Computed properties of Mo2CuNi (Pmm2)

This crystal was built from Mo2IrNi (Pmm2) by replacing Ir by Cu.

How was it computed?
r2SCAN: meta-GGA DFT (our DFT code), gave the structure
HSE06: hybrid DFT (our DFT code), relaxed for itself

Computing times, on virtual CPUs of a shared AMD EPYC server
Method | k-points | One run
r2SCAN (our DFT code) | 14×9×8 | 59 s on 1 CPU
r2SCAN+SOC (our DFT code) | 14×9×8 | 3.1 min on 1 CPU
OFR2 (VASP) | 14×9×8 | not given
HSE06 (our DFT code) | 11×7×7 | 57 s on 4 CPUs
HISS (our DFT code) | 11×7×7 | 57 s on 4 CPUs
One run is the wall time to compute the 4-atom cell from scratch, at fixed geometry with those k-points, plus any analysis of its bands, orbitals and charges, which differs between methods.

The properties listed below are for a state with no moment on Ni. The plasma energy is the unscreened one, from the bands' slopes on the Fermi surface, which was sampled on a fine grid of its own, and not on the k-mesh. It is not the plasmon's energy, which is shifted by transitions between bands. Among metals that have been measured, Drude fits to optical data mostly come within 10% of such values for simple and noble metals. They are up to about 40% lower for transition metals and their compounds, and lower still for strongly correlated ones. The mean over directions is a root mean square. The product ρλ of resistivity and mean free path follows from the Fermi surface alone, which was sampled on a fine grid of its own, and not on the k-mesh. It assumes one mean free path λ for all electrons, and gives neither ρ nor λ by itself. The smaller it is, the less resistivity a thin film's or wire's surfaces add. As a guide to real films it is rough: among metals that have been measured, fits to resistivity against thickness match it for some, and are larger for most, at times tenfold. The mean over directions is a harmonic one. HSE06 tends to make a metal's bands too wide and its moments too large, so a GGA is often nearer to measurement.

Where are the atoms?
data_Mo2CuNi
_symmetry_space_group_name_H-M 'Pmm2'
_symmetry_Int_Tables_number 25
_cell_length_a 2.61
_cell_length_b 4.308
_cell_length_c 4.708
_cell_angle_alpha 90
_cell_angle_beta 90
_cell_angle_gamma 90
loop_
_atom_site_label
_atom_site_fract_x
_atom_site_fract_y
_atom_site_fract_z
Ni1 0.5 0 0.5173
Mo1 0 0 0.0018
Mo2 0 0.5 0.3281
Cu1 0.5 0.5 0.8133

What does the calculation predict?
Formation energy (eV/atom): r2SCAN gives 0.142, HSE06 gives 0.244
Volume per atom (Å³): r2SCAN gives 13.23, HSE06 gives 13.14
Drude plasma energy (mean over directions), in eV: r2SCAN gives 4.86
Resistivity times mean free path, ρλ (mean over directions), in 10⁻¹⁶ Ω m²: r2SCAN gives 9.93

It has no band gap in r2SCAN, and the states at the Fermi level are mainly Mo d and Ni d. It has none in HSE06 or HISS either.

What is known of its stability?
At 0 K, PBEsol in our DFT code finds it unstable, with imaginary vibration at the zone centre (down to 50i cm⁻¹). In r2SCAN it is unstable against its elements.